Relaxed structures: Sn3Si5C3Ge5

In Sn3Si5C3Ge5, one Ge atom in 10 (site 1 of 5) was replaced by P, Sb or Bi. All runs used one cell of 32 atoms, in which the atoms and the lattice relaxed.

Sn3Si5C3Ge5 (Pm), relaxed in r2SCAN:
{"group": "Pm", "cell": {"a": 6.589, "b": 3.758, "c": 12.569, "beta": 100.2}, "sites": [["C", "1a", 0.4116, 0, 0.8026], ["C", "1a", 0.691, 0, 0.5729], ["C", "1b", 0.2124, 0.5, 0.5933], ["Ge", "1a", 0.1934, 0, 0.0554], ["Ge", "1a", 0.9377, 0, 0.3112], ["Ge", "1b", 0.4376, 0.5, 0.3127], ["Ge", "1b", 0.6634, 0.5, 0.0425], ["Ge", "1b", 0.9658, 0.5, 0.8151], ["Si", "1a", 0.2514, 0, 0.2457], ["Si", "1a", 0.476, 0, 0.96], ["Si", "1b", 0.2776, 0.5, 0.7466], ["Si", "1b", 0.741, 0.5, 0.2402], ["Si", "1b", 0.9945, 0.5, 0.0003], ["Sn", "1a", 0.0177, 0, 0.5325], ["Sn", "1a", 0.7173, 0, 0.7477], ["Sn", "1b", 0.5116, 0.5, 0.5214]]}

Sn3Si5C3Ge5 (Pm), relaxed in PBEsol:
{"group": "Pm", "cell": {"a": 6.584, "b": 3.734, "c": 12.552, "beta": 100.18}, "sites": [["C", "1a", 0.4093, 0, 0.8005], ["C", "1a", 0.6928, 0, 0.5733], ["C", "1b", 0.2127, 0.5, 0.5929], ["Ge", "1a", 0.1943, 0, 0.0556], ["Ge", "1a", 0.9376, 0, 0.3117], ["Ge", "1b", 0.4387, 0.5, 0.3138], ["Ge", "1b", 0.6591, 0.5, 0.0419], ["Ge", "1b", 0.9705, 0.5, 0.8163], ["Si", "1a", 0.2512, 0, 0.2461], ["Si", "1a", 0.4728, 0, 0.9575], ["Si", "1b", 0.2819, 0.5, 0.7463], ["Si", "1b", 0.74, 0.5, 0.2396], ["Si", "1b", 0.9918, 0.5, 0.0015], ["Sn", "1a", 0.0186, 0, 0.5331], ["Sn", "1a", 0.7163, 0, 0.7477], ["Sn", "1b", 0.5125, 0.5, 0.5222]]}

Sn3Si5C3Ge5 (Pm), relaxed in HSE06:
{"group": "Pm", "cell": {"a": 6.575, "b": 3.755, "c": 12.559, "beta": 100.21}, "sites": [["C", "1a", 0.212, 0, 0.5928], ["C", "1b", 0.4118, 0.5, 0.8016], ["C", "1b", 0.6914, 0.5, 0.5733], ["Ge", "1a", 0.438, 0, 0.3136], ["Ge", "1a", 0.6627, 0, 0.042], ["Ge", "1a", 0.9648, 0, 0.815], ["Ge", "1b", 0.1937, 0.5, 0.0555], ["Ge", "1b", 0.9378, 0.5, 0.3116], ["Si", "1a", 0.2769, 0, 0.7461], ["Si", "1a", 0.7406, 0, 0.2401], ["Si", "1a", 0.9948, 0, 0.0006], ["Si", "1b", 0.2519, 0.5, 0.246], ["Si", "1b", 0.4755, 0.5, 0.9589], ["Sn", "1a", 0.5125, 0, 0.5222], ["Sn", "1b", 0.0177, 0.5, 0.5329], ["Sn", "1b", 0.7178, 0.5, 0.7479]]}

P substituting for Ge (site 1 of 5) in Sn3Si5C3Ge5 (Pm), 1 in 10, relaxed in r2SCAN:
32
Lattice="0 -7.5233 0 6.5615 -3.7617 -0.0226 -2.2295 3.7617 12.2952" pbc="T T T"
Si 0.015 -7.506 0.015
Si 0.015 -3.778 0.015
Si 3.356 -5.642 0.501
Si 3.343 -1.881 0.474
Ge -0.195 -3.777 2.303
Ge -0.195 0.015 2.303
C 3.433 -5.642 2.423
C 3.456 -1.881 2.389
Sn 1.304 -1.881 3.048
Si 4.152 -7.514 3.079
Sn 1.302 -5.642 3.093
Si 4.152 -3.771 3.079
C 4.264 -7.523 4.979
C 4.264 -3.762 4.979
C 1.091 -1.881 5.234
C 1.081 -5.642 5.253
Sn 5.409 -9.404 5.705
Sn 5.406 -5.642 5.698
Sn 2.149 -7.514 5.863
Sn 2.149 -3.771 5.863
Ge 2.155 -3.772 8.459
Ge -1.125 -1.881 8.47
Ge 2.155 0.01 8.459
Ge -1.132 1.881 8.452
Si 3.23 -1.881 9.246
Si 3.242 -5.642 9.315
Si -0.007 -3.766 9.335
Si -0.007 0.004 9.335
P 3.2 -5.642 11.617
Ge 3.167 -1.881 11.583
Ge 0.076 -3.737 11.759
Ge 0.076 -0.024 11.759

P substituting for Ge (site 1 of 5) in Sn3Si5C3Ge5 (Pm), 1 in 10, relaxed in PBEsol:
32
Lattice="0 -7.4722 0 6.5595 -3.7361 -0.0208 -2.2255 3.7361 12.2708" pbc="T T T"
Si 0.03 -7.453 0
Si 0.03 -3.755 0
Si 3.373 -5.604 0.526
Si 3.359 -1.868 0.492
Ge -0.222 -3.755 2.289
Ge -0.222 0.019 2.289
C 3.443 -5.604 2.443
C 3.464 -1.868 2.406
Sn 1.313 -1.868 3.037
Si 4.128 -7.467 3.081
Sn 1.314 -5.604 3.085
Si 4.128 -3.741 3.081
C 4.259 -7.473 4.978
C 4.259 -3.736 4.978
C 1.073 -5.604 5.237
C 1.082 -1.868 5.217
Sn 5.406 -9.34 5.686
Sn 5.402 -5.604 5.678
Sn 2.146 -7.463 5.845
Sn 2.146 -3.745 5.845
Ge 2.152 -3.749 8.433
Ge -1.123 -1.868 8.444
Ge 2.152 0.013 8.433
Ge -1.126 1.868 8.426
Si 3.235 -1.868 9.221
Si 3.247 -5.604 9.303
Si 0 -3.74 9.325
Si 0 0.004 9.325
P 3.199 -5.604 11.599
Ge 3.166 -1.868 11.557
Ge 0.099 -3.709 11.744
Ge 0.099 -0.027 11.744

P substituting for Ge (site 1 of 5) in Sn3Si5C3Ge5 (Pm), 1 in 10, relaxed in HSE06:
32
Lattice="0 -7.5081 0 6.5514 -3.754 -0.024 -2.2287 3.754 12.28" pbc="T T T"
Si 0.015 -7.488 0.012
Si 0.015 -3.774 0.012
Si 3.355 -5.631 0.516
Si 3.343 -1.877 0.484
Ge -0.196 -3.771 2.302
Ge -0.196 0.016 2.302
C 3.426 -5.631 2.433
C 3.448 -1.877 2.396
Sn 1.306 -1.877 3.044
Si 4.139 -7.5 3.078
Sn 1.305 -5.631 3.091
Si 4.139 -3.762 3.078
C 4.257 -7.508 4.978
C 4.257 -3.754 4.978
C 1.077 -5.631 5.243
C 1.085 -1.877 5.223
Sn 5.4 -9.385 5.687
Sn 5.396 -5.631 5.679
Sn 2.143 -7.499 5.845
Sn 2.143 -3.763 5.845
Ge 2.148 -3.764 8.438
Ge 2.148 0.01 8.438
Ge -1.131 1.877 8.434
Ge -1.127 -1.877 8.451
Si 3.222 -1.877 9.23
Si 3.233 -5.631 9.305
Si -0.008 -3.757 9.325
Si -0.008 0.003 9.325
P 3.191 -5.631 11.604
Ge 3.157 -1.877 11.568
Ge 0.078 -3.727 11.749
Ge 0.078 -0.027 11.749

Sb substituting for Ge (site 1 of 5) in Sn3Si5C3Ge5 (Pm), 1 in 10, relaxed in r2SCAN:
32
Lattice="0 -7.6012 0 6.6065 -3.8006 -0.0269 -2.2526 3.8006 12.4255" pbc="T T T"
Si 0.092 -3.684 0.081
Si 0.092 -0.117 0.081
Si 3.373 -5.701 0.522
Si 3.264 -1.9 0.571
Ge -0.202 -3.807 2.364
Ge -0.202 0.006 2.364
C 3.446 -5.701 2.451
C 3.429 -1.9 2.475
Si 4.163 -7.597 3.121
Sn 1.301 -5.701 3.119
Si 4.163 -3.805 3.121
Sn 1.277 -1.9 3.137
C 4.287 -7.599 5.028
C 4.287 -3.802 5.028
C 1.086 -5.701 5.295
C 1.085 -1.9 5.299
Sn 5.442 -9.502 5.748
Sn 5.447 -5.701 5.744
Sn 2.146 -7.604 5.901
Sn 2.146 -3.798 5.901
Ge 2.152 -3.772 8.498
Ge -1.08 -1.9 8.521
Ge 2.152 -0.029 8.498
Ge -1.133 1.9 8.536
Si 3.271 -5.701 9.157
Si 3.263 -1.9 9.343
Si -0.002 -3.815 9.44
Si -0.002 0.015 9.44
Sb 3.215 -5.701 11.684
Ge 3.174 -1.9 11.704
Ge 0.089 -3.79 11.903
Ge 0.089 -0.011 11.903

Sb substituting for Ge (site 1 of 5) in Sn3Si5C3Ge5 (Pm), 1 in 10, relaxed in PBEsol:
32
Lattice="0 -7.5368 0 6.6065 -3.7684 -0.0251 -2.2494 3.7684 12.4019" pbc="T T T"
Si 0.112 -3.646 0.072
Si 0.112 -0.122 0.072
Si 3.39 -5.653 0.55
Si 3.279 -1.884 0.594
Ge -0.236 -3.779 2.35
Ge -0.236 0.011 2.35
C 3.455 -5.653 2.473
C 3.437 -1.884 2.495
Si 4.135 -7.535 3.125
Sn 1.313 -5.653 3.115
Si 4.135 -3.77 3.125
Sn 1.284 -1.884 3.125
C 4.283 -7.535 5.029
C 4.283 -3.77 5.029
C 1.076 -5.653 5.281
C 1.075 -1.884 5.281
Sn 5.44 -9.421 5.727
Sn 5.445 -5.653 5.724
Sn 2.142 -7.54 5.883
Sn 2.142 -3.765 5.883
Ge 2.15 -3.738 8.473
Ge -1.068 -1.884 8.494
Ge 2.15 -0.03 8.473
Ge -1.127 1.884 8.506
Si 3.284 -5.653 9.132
Si 3.273 -1.884 9.321
Si 0.007 -3.785 9.43
Si 0.007 0.017 9.43
Sb 3.218 -5.653 11.659
Ge 3.166 -1.884 11.678
Ge 0.116 -3.755 11.885
Ge 0.116 -0.013 11.885

Sb substituting for Ge (site 1 of 5) in Sn3Si5C3Ge5 (Pm), 1 in 10, relaxed in HSE06:
32
Lattice="0 -7.5848 0 6.5945 -3.7924 -0.0298 -2.254 3.7924 12.4047" pbc="T T T"
Si 0.093 -3.677 0.079
Si 0.093 -0.116 0.079
Si 3.371 -5.689 0.535
Si 3.266 -1.896 0.579
Ge -0.205 -3.799 2.362
Ge -0.205 0.007 2.362
C 3.436 -5.689 2.459
C 3.422 -1.896 2.48
Si 4.146 -7.581 3.116
Sn 1.302 -5.689 3.113
Si 4.146 -3.796 3.116
Sn 1.28 -1.896 3.129
C 4.278 -7.583 5.024
C 4.278 -3.794 5.024
C 1.079 -5.689 5.281
C 1.079 -1.896 5.285
Sn 5.429 -9.481 5.725
Sn 5.434 -5.689 5.721
Sn 2.138 -7.587 5.88
Sn 2.138 -3.79 5.88
Ge 2.142 -3.765 8.474
Ge -1.083 -1.896 8.499
Ge 2.142 -0.028 8.474
Ge -1.135 1.896 8.512
Si 3.26 -5.689 9.145
Si 3.251 -1.896 9.321
Si -0.006 -3.807 9.425
Si -0.006 0.015 9.425
Sb 3.205 -5.689 11.666
Ge 3.158 -1.896 11.682
Ge 0.091 -3.78 11.886
Ge 0.091 -0.012 11.886

Bi substituting for Ge (site 1 of 5) in Sn3Si5C3Ge5 (Pm), 1 in 10, relaxed in r2SCAN:
32
Lattice="0 -7.6188 0 6.6184 -3.8094 -0.0327 -2.2674 3.8094 12.4699" pbc="T T T"
Si 0.107 -3.667 0.095
Si 0.107 -0.142 0.095
Si 3.382 -5.714 0.527
Si 3.222 -1.905 0.606
Ge -0.209 -3.818 2.374
Ge -0.209 0.008 2.374
C 3.446 -5.714 2.46
C 3.418 -1.905 2.502
Si 4.164 -7.617 3.137
Sn 1.297 -5.714 3.13
Si 4.164 -3.811 3.137
Sn 1.26 -1.905 3.157
C 4.291 -7.617 5.044
C 4.291 -3.812 5.044
C 1.085 -5.714 5.31
C 1.08 -1.905 5.315
Sn 5.448 -9.523 5.761
Sn 5.456 -5.714 5.757
Sn 2.143 -7.625 5.914
Sn 2.143 -3.803 5.914
Ge 2.152 -3.772 8.513
Ge -1.061 -1.905 8.54
Ge 2.152 -0.037 8.513
Ge -1.137 1.905 8.567
Si 3.288 -5.714 9.099
Si 3.267 -1.905 9.376
Si -0.001 -3.829 9.476
Si -0.001 0.02 9.476
Bi 3.187 -5.714 11.689
Ge 3.173 -1.905 11.745
Ge 0.08 -3.799 11.954
Ge 0.08 -0.01 11.954

Bi substituting for Ge (site 1 of 5) in Sn3Si5C3Ge5 (Pm), 1 in 10, relaxed in PBEsol:
32
Lattice="0 -7.5435 0 6.6213 -3.7717 -0.031 -2.2653 3.7717 12.4506" pbc="T T T"
Si 0.13 -3.628 0.088
Si 0.13 -0.144 0.088
Si 3.404 -5.658 0.557
Si 3.228 -1.886 0.633
Ge -0.249 -3.789 2.359
Ge -0.249 0.017 2.359
C 3.457 -5.658 2.484
C 3.423 -1.886 2.526
Si 4.136 -7.545 3.144
Sn 1.312 -5.658 3.131
Si 4.136 -3.77 3.144
Sn 1.264 -1.886 3.144
C 4.288 -7.542 5.047
C 4.288 -3.774 5.047
C 1.075 -5.658 5.3
C 1.068 -1.886 5.295
Sn 5.449 -9.429 5.743
Sn 5.456 -5.658 5.74
Sn 2.14 -7.552 5.9
Sn 2.14 -3.763 5.9
Ge 2.153 -3.733 8.491
Ge -1.04 -1.886 8.512
Ge 2.153 -0.039 8.491
Ge -1.131 1.886 8.54
Si 3.311 -5.658 9.068
Si 3.282 -1.886 9.361
Si 0.013 -3.795 9.471
Si 0.013 0.023 9.471
Bi 3.179 -5.658 11.66
Ge 3.168 -1.886 11.725
Ge 0.107 -3.756 11.939
Ge 0.107 -0.016 11.939

Bi substituting for Ge (site 1 of 5) in Sn3Si5C3Ge5 (Pm), 1 in 10, relaxed in HSE06:
32
Lattice="0 -7.6026 0 6.6049 -3.8013 -0.0354 -2.268 3.8013 12.4449" pbc="T T T"
Si 0.107 -3.662 0.094
Si 0.107 -0.139 0.094
Si 3.379 -5.702 0.539
Si 3.223 -1.901 0.611
Ge -0.211 -3.811 2.373
Ge -0.211 0.01 2.373
C 3.436 -5.702 2.467
C 3.411 -1.901 2.504
Si 4.147 -7.602 3.129
Sn 1.299 -5.702 3.124
Si 4.147 -3.802 3.129
Sn 1.263 -1.901 3.147
C 4.281 -7.601 5.038
C 4.281 -3.803 5.038
C 1.078 -5.702 5.295
C 1.075 -1.901 5.298
Sn 5.435 -9.503 5.737
Sn 5.443 -5.702 5.733
Sn 2.134 -7.609 5.892
Sn 2.134 -3.795 5.892
Ge 2.141 -3.765 8.487
Ge -1.063 -1.901 8.516
Ge 2.141 -0.036 8.487
Ge -1.139 1.901 8.54
Si 3.276 -5.702 9.087
Si 3.255 -1.901 9.352
Si -0.004 -3.821 9.459
Si -0.004 0.02 9.459
Bi 3.176 -5.702 11.666
Ge 3.158 -1.901 11.72
Ge 0.08 -3.789 11.933
Ge 0.08 -0.012 11.933
